Relaxed structures: PbTiO3

The amount of Bi in PbTiO3 was varied, by putting it in place of one Pb atom in cells of 40 and 20 atoms. In each cell the atoms and the lattice relaxed.

Bi substituting for Pb in PbTiO3 (P4mm), 12.5% Bi, spin-polarized, relaxed in PBEsol (VASP):
{"group": "I4mm", "cell": {"a": 11.016, "c": 8.25}, "sites": [["Bi", "2a", 0, 0, 0.9162], ["O", "8c", 0.1209, 0.1209, 0.7574], ["O", "8c", 0.1248, 0.1248, 0.2517], ["O", "8d", 0, 0.2468, 0.9959], ["O", "8d", 0, 0.2505, 0.4962], ["O", "16e", 0.1256, 0.374, 0.75], ["Pb", "2a", 0, 0, 0.444], ["Pb", "4b", 0, 0.5, 0.4438], ["Pb", "8c", 0.2494, 0.2494, 0.9454], ["Ti", "8d", 0, 0.2473, 0.2135], ["Ti", "8d", 0, 0.2549, 0.7128]]}

Bi substituting for Pb in PbTiO3 (P4mm), 25% Bi, relaxed in PBEsol (VASP):
{"group": "I4mm", "cell": {"a": 7.812, "c": 8.209}, "sites": [["Bi", "2a", 0, 0, 0.0856], ["O", "8c", 0.247, 0.247, 0.005], ["O", "8d", 0, 0.2421, 0.2442], ["O", "8d", 0, 0.2524, 0.7484], ["Pb", "2a", 0, 0, 0.5542], ["Pb", "4b", 0, 0.5, 0.0533], ["Ti", "8c", 0.2459, 0.2459, 0.786]]}
